Computed properties of Zn2PdIn (F-43m)

Zn2PdIn was modelled from Li2PdAl (F-43m) by replacing Al by In, then replacing Li by Zn.

GPAW relaxed the cell in PBE, with GPAW's PBE PAW data sets, plane waves to 550 eV, Gaussian smearing of 0.1 eV. A copy was also relaxed with the machine-learned potential PET-MAD-S 1.6 and PBEsol (VASP).

Computing times, on virtual CPUs of a shared server
Method | k-points | One run
PBE (GPAW) | 10×10×10 | 1.9 min on 2 CPUs
PBEsol (VASP) | 10×10×10 | not given
PET-MAD-S 1.6 | n/a | under 1 s on 1 CPU
One run is the wall time to compute the 4-atom cell from scratch, at fixed geometry with those k-points, plus any analysis of its bands, orbitals and charges, which differs between methods.

A machine-learned potential finds that this structure, once disturbed, distorts and gains at least 96 meV per atom. The density of states is a broadened average over interpolated bands, and can be 20% or more from the value at the Fermi level itself. The Fermi velocity is from interpolated bands, which at times puts it 10 to 20% too low.

The crystal is cubic (F-43m). Its primitive cell in extended XYZ format, in Å:
4
Lattice="0 3.9422 2.276 0 0 4.552 3.7167 1.3141 2.276" pbc="T T T"
Zn 2.788 3.942 6.828
Zn 1.858 2.628 4.552
In 0 0 0
Pd 0.929 1.314 2.276

Formation energy (eV/atom): PBE gives −0.162, PET-MAD-S 1.6 gives −0.205, PBEsol gives −0.175
Volume per atom (Å³): PBE gives 16.67, PET-MAD-S 1.6 gives 16.14, PBEsol gives 15.85
Density of states at E_F (states/eV per atom): PBE gives 0.24, PBEsol gives 0.23
Mean Fermi velocity (10⁵ m/s): PBE gives 11.8, PBEsol gives 12.6

It has no band gap in PBE.

At 0 K, PET-MAD-S 1.6 finds it unstable against strain.